MnCo2Ni12 (C2/m)

This crystal was built from CoNi4 (R-3m) by replacing 33.3% of the Co by Mn in an ordered pattern.

Method
r2SCAN: meta-GGA DFT (VASP), gave the structure
PBEsol: plane-wave DFT (VASP), relaxed for itself

Computing times, on virtual CPUs of a shared AMD EPYC server
Method | k-points | One run
r2SCAN (VASP) | 8×8×3 | not given
PBEsol (VASP) | 8×8×3 | not given
PBEsol+DMFT (w2dynamics) | 10×10×4 | 27 min on 16 CPUs
One run is the wall time to compute the 15-atom cell from scratch, at fixed geometry with those k-points, plus any analysis of its bands, orbitals and charges, which differs between methods. DMFT's k-points and times are for primitive cells, which can have fewer atoms, and one run covers its bands and all the iterations of its loop.

r2SCAN tends to overstate a metal's moments. The formation energy's elemental references include antiferromagnetic fcc Mn. The spins were started parallel, and another order may lie lower.

Structure
The crystal is monoclinic (C2/m). Its primitive cell in extended XYZ format, in Å:
15
Lattice="3.7096 -2.1417 0.0002 -3.7092 -2.1411 -0.0001 1.2362 -0.7137 -10.1395" pbc="T T T"
Mn 0 0 0
Co -1.236 -2.141 0
Co 1.237 -2.142 0
Ni 0 -2.859 -4.067
Ni 2.476 -2.854 -4.067
Ni 1.233 -0.712 -4.07
Ni -1.24 -2.143 -6.073
Ni 1.236 -2.138 -6.073
Ni 3.712 -2.143 -6.069
Ni 2.481 -1.433 -8.093
Ni 1.236 -3.559 -8.093
Ni -0.009 -1.432 -8.093
Ni 0.001 -1.438 -2.046
Ni 2.465 -1.423 -2.047
Ni 1.246 -3.565 -2.046

Properties
Property | Method and value
Formation energy (eV/atom) | r2SCAN gives −0.016, PBEsol gives 0.007
Spin moment per atom (μB) | r2SCAN gives 1.03, PBEsol gives 0.89
Volume per atom (Å³) | r2SCAN gives 10.74, PBEsol gives 10.47

It has no band gap in r2SCAN, and the states at the Fermi level are mainly Ni d. VdW-DF2 in the program VASP disagrees on the volume per atom, giving 11.86 Å³. Dynamical mean-field theory (PBEsol+DMFT in w2dynamics; U = 7.3 eV and J = 0.88 eV on Co d; U = 6 eV and J = 0.76 eV on Mn d; U = 8.5 eV and J = 0.93 eV on Ni d) describes the paramagnet at 600 K. Such results depend on U and J. The paramagnet is a metal whose carriers scatter off the localised d electrons of Mn, so no mass enhancement is given. It has unscreened d moments of up to 3.1 μB.

Stability
At 0 K, the machine-learned potential MACE-MPA-0 finds no imaginary vibration in a supercell of 60 atoms. Its r2SCAN energy of mixing from CoNi4 and MnNi4 in the R-3m structure is −20 meV/atom.